Relaxed structures: VPt3

In VPt3, a fraction x of the V atoms was replaced by Cr. Every composition used one cell of 16 atoms with 4 of these sites, and the atoms and the lattice relaxed.

VPt3 (Pm-3m), spin-polarized, relaxed in LDA (our DFT code):
{"group": "Pm-3m", "cell": {"a": 3.843}, "sites": [["Pt", "3c", 0, 0.5, 0.5], ["V", "1a", 0, 0, 0]]}

V3CrPt12 (Im-3m), spin-polarized, relaxed in LDA (our DFT code):
{"group": "Im-3m", "cell": {"a": 7.682}, "sites": [["Cr", "2a", 0, 0, 0], ["Pt", "24h", 0, 0.2512, 0.2512], ["V", "6b", 0, 0, 0.5]]}

V3CrPt12 (Im-3m), spin-polarized, relaxed in r2SCAN (our DFT code):
{"group": "Im-3m", "cell": {"a": 7.793}, "sites": [["Cr", "2a", 0, 0, 0], ["Pt", "24h", 0, 0.2512, 0.2512], ["V", "6b", 0, 0, 0.5]]}

VCrPt6 (P4/mmm), spin-polarized, relaxed in LDA (our DFT code) (doubtful):
{"group": "P4/mmm", "cell": {"a": 5.43, "c": 3.837}, "sites": [["Cr", "1c", 0.5, 0.5, 0], ["Pt", "2f", 0, 0.5, 0], ["Pt", "4k", 0.2477, 0.2477, 0.5], ["V", "1a", 0, 0, 0]]}

VCr3Pt12 (Im-3m), spin-polarized, relaxed in LDA (our DFT code):
{"group": "Im-3m", "cell": {"a": 7.672}, "sites": [["Cr", "6b", 0, 0, 0.5], ["Pt", "24h", 0, 0.249, 0.249], ["V", "2a", 0, 0, 0]]}

VCr3Pt12 (Im-3m), spin-polarized, relaxed in r2SCAN (our DFT code):
{"group": "Im-3m", "cell": {"a": 7.791}, "sites": [["Cr", "6b", 0, 0, 0.5], ["Pt", "24h", 0, 0.2484, 0.2484], ["V", "2a", 0, 0, 0]]}

CrPt3 (Pm-3m), spin-polarized, relaxed in PBEsol (VASP):
{"group": "Pm-3m", "cell": {"a": 3.86}, "sites": [["Cr", "1a", 0, 0, 0], ["Pt", "3c", 0, 0.5, 0.5]]}

CrPt3 (Pm-3m), spin-polarized, relaxed in LDA (our DFT code):
{"group": "Pm-3m", "cell": {"a": 3.833}, "sites": [["Cr", "1a", 0, 0, 0], ["Pt", "3c", 0, 0.5, 0.5]]}
